Relaxed structures: Ga2AlAs2Sb

A uniaxial stress strained Ga2AlAs2Sb along [11-20]. Positive strain is tensile. Indices refer to the conventional cell of the ordered crystal (P3m1). The atoms and the rest of the lattice relaxed, so that the only stress is the imposed one.

Ga2AlAs2Sb (P3m1), relaxed in r2SCAN (our DFT code):
{"group": "P3m1", "cell": {"a": 4.121, "c": 10.116}, "sites": [["Al", "1b", "1/3", "2/3", 0.6527], ["As", "1a", 0, 0, 0.2563], ["As", "1c", "2/3", "1/3", 0.5772], ["Ga", "1a", 0, 0, 0.0144], ["Ga", "1c", "2/3", "1/3", 0.333], ["Sb", "1b", "1/3", "2/3", 0.9164]]}

Ga2AlAs2Sb (P3m1), relaxed in LDA (CP2K):
{"group": "P3m1", "cell": {"a": 4.085, "c": 10.018}, "sites": [["Al", "1b", "1/3", "2/3", 0.653], ["As", "1a", 0, 0, 0.2564], ["As", "1c", "2/3", "1/3", 0.5774], ["Ga", "1a", 0, 0, 0.0142], ["Ga", "1c", "2/3", "1/3", 0.3327], ["Sb", "1b", "1/3", "2/3", 0.9163]]}

Ga2AlAs2Sb (P3m1), +0.5% uniaxial strain along [11-20], relaxed in r2SCAN (our DFT code):
{"group": "Cm", "cell": {"a": 7.128, "b": 4.142, "c": 10.108, "beta": 90.11}, "sites": [["Al", "2a", 0.3332, 0, 0.6526], ["As", "2a", 0.0003, 0, 0.2564], ["As", "2a", 0.1669, 0.5, 0.5774], ["Ga", "2a", 0.1666, 0.5, 0.3329], ["Ga", "2a", 0.4996, 0.5, 0.0142], ["Sb", "2a", 0.3334, 0, 0.9165]]}

Ga2AlAs2Sb (P3m1), +0.5% uniaxial strain along [11-20], relaxed in PBEsol (our DFT code):
{"group": "Cm", "cell": {"a": 7.111, "b": 4.135, "c": 10.091, "beta": 90.12}, "sites": [["Al", "2a", 0.3332, 0, 0.6525], ["As", "2a", 0.0005, 0, 0.2567], ["As", "2a", 0.167, 0.5, 0.5771], ["Ga", "2a", 0.1666, 0.5, 0.3326], ["Ga", "2a", 0.4992, 0.5, 0.0147], ["Sb", "2a", 0.3336, 0, 0.9164]]}

Ga2AlAs2Sb (P3m1), +0.5% uniaxial strain along [11-20], relaxed in LDA (CP2K):
{"group": "Cm", "cell": {"a": 7.062, "b": 4.106, "c": 10.011, "beta": 90.12}, "sites": [["Al", "2a", 0.3332, 0, 0.6529], ["As", "2a", 0.0005, 0, 0.2565], ["As", "2a", 0.167, 0.5, 0.5775], ["Ga", "2a", 0.1666, 0.5, 0.3326], ["Ga", "2a", 0.4992, 0.5, 0.0141], ["Sb", "2a", 0.3335, 0, 0.9164]]}

Ga2AlAs2Sb (P3m1), +1% uniaxial strain along [11-20], relaxed in r2SCAN (our DFT code):
{"group": "Cm", "cell": {"a": 7.118, "b": 4.163, "c": 10.1, "beta": 90.22}, "sites": [["Al", "2a", 0.333, 0, 0.6525], ["As", "2a", 0.0006, 0, 0.2564], ["As", "2a", 0.1672, 0.5, 0.5775], ["Ga", "2a", 0.1666, 0.5, 0.3329], ["Ga", "2a", 0.4991, 0.5, 0.014], ["Sb", "2a", 0.3336, 0, "11/12"]]}

Ga2AlAs2Sb (P3m1), +1% uniaxial strain along [11-20], relaxed in PBEsol (our DFT code):
{"group": "Cm", "cell": {"a": 7.1, "b": 4.155, "c": 10.083, "beta": 90.24}, "sites": [["Al", "2a", 0.333, 0, 0.6524], ["As", "2a", 0.0008, 0, 0.2568], ["As", "2a", 0.1673, 0.5, 0.5773], ["Ga", "2a", 0.1666, 0.5, 0.3325], ["Ga", "2a", 0.4987, 0.5, 0.0145], ["Sb", "2a", 0.3337, 0, 0.9165]]}

Ga2AlAs2Sb (P3m1), +1% uniaxial strain along [11-20], relaxed in LDA (CP2K):
{"group": "Cm", "cell": {"a": 7.05, "b": 4.126, "c": 10.003, "beta": 90.24}, "sites": [["Al", "2a", 0.3331, 0, 0.6528], ["As", "2a", 0.0008, 0, 0.2566], ["As", "2a", 0.1673, 0.5, 0.5777], ["Ga", "2a", 0.1666, 0.5, 0.3325], ["Ga", "2a", 0.4986, 0.5, 0.0139], ["Sb", "2a", 0.3336, 0, 0.9166]]}

Ga2AlAs2Sb (P3m1), +1.5% uniaxial strain along [11-20], relaxed in r2SCAN (our DFT code):
{"group": "Cm", "cell": {"a": 7.107, "b": 4.183, "c": 10.092, "beta": 90.33}, "sites": [["Al", "2a", 0.3328, 0, 0.6524], ["As", "2a", 0.0009, 0, 0.2565], ["As", "2a", 0.1674, 0.5, 0.5776], ["Ga", "2a", 0.1665, 0.5, 0.3328], ["Ga", "2a", 0.4987, 0.5, 0.0139], ["Sb", "2a", 0.3337, 0, 0.9168]]}

Ga2AlAs2Sb (P3m1), +1.5% uniaxial strain along [11-20], relaxed in PBEsol (our DFT code):
{"group": "Cm", "cell": {"a": 7.089, "b": 4.176, "c": 10.074, "beta": 90.36}, "sites": [["Al", "2a", 0.3328, 0, 0.6523], ["As", "2a", 0.0011, 0, 0.2569], ["As", "2a", 0.1676, 0.5, 0.5774], ["Ga", "2a", 0.1665, 0.5, 0.3324], ["Ga", "2a", 0.4982, 0.5, 0.0144], ["Sb", "2a", 0.3338, 0, 0.9166]]}

Ga2AlAs2Sb (P3m1), +1.5% uniaxial strain along [11-20], relaxed in LDA (CP2K):
{"group": "Cm", "cell": {"a": 7.039, "b": 4.146, "c": 9.994, "beta": 90.36}, "sites": [["Al", "2a", 0.3329, 0, 0.6527], ["As", "2a", 0.0012, 0, 0.2566], ["As", "2a", 0.1676, 0.5, 0.5778], ["Ga", "2a", 0.1666, 0.5, 0.3324], ["Ga", "2a", 0.4981, 0.5, 0.0137], ["Sb", "2a", 0.3336, 0, 0.9167]]}

Ga2AlAs2Sb (P3m1), +1.5% uniaxial strain along [11-20], other dimensions held, relaxed in r2SCAN (our DFT code):
{"group": "Cm", "cell": {"a": 7.139, "b": 4.183, "c": 10.116, "beta": 90.0}, "sites": [["Al", "2a", 0.3326, 0, 0.6525], ["As", "2a", 0.0007, 0, 0.2564], ["As", "2a", 0.1671, 0.5, 0.5776], ["Ga", "2a", 0.1665, 0.5, 0.3328], ["Ga", "2a", 0.499, 0.5, 0.0138], ["Sb", "2a", 0.334, 0, 0.9169]]}

Ga2AlAs2Sb (P3m1), +1.5% uniaxial strain along [11-20], other dimensions held, relaxed in PBEsol (our DFT code):
{"group": "Cm", "cell": {"a": 7.126, "b": 4.176, "c": 10.099, "beta": 90.0}, "sites": [["Al", "2a", 0.3326, 0, 0.6524], ["As", "2a", 0.0009, 0, 0.2568], ["As", "2a", 0.1672, 0.5, 0.5774], ["Ga", "2a", 0.1664, 0.5, 0.3324], ["Ga", "2a", 0.4987, 0.5, 0.0143], ["Sb", "2a", 0.3342, 0, 0.9168]]}

Ga2AlAs2Sb (P3m1), +1.5% uniaxial strain along [11-20], other dimensions held, relaxed in LDA (CP2K):
{"group": "Cm", "cell": {"a": 7.076, "b": 4.146, "c": 10.018, "beta": 90.0}, "sites": [["Al", "2a", 0.3327, 0, 0.6528], ["As", "2a", 0.001, 0, 0.2565], ["As", "2a", 0.1673, 0.5, 0.5778], ["Ga", "2a", 0.1665, 0.5, 0.3324], ["Ga", "2a", 0.4986, 0.5, 0.0137], ["Sb", "2a", 0.334, 0, 0.9168]]}
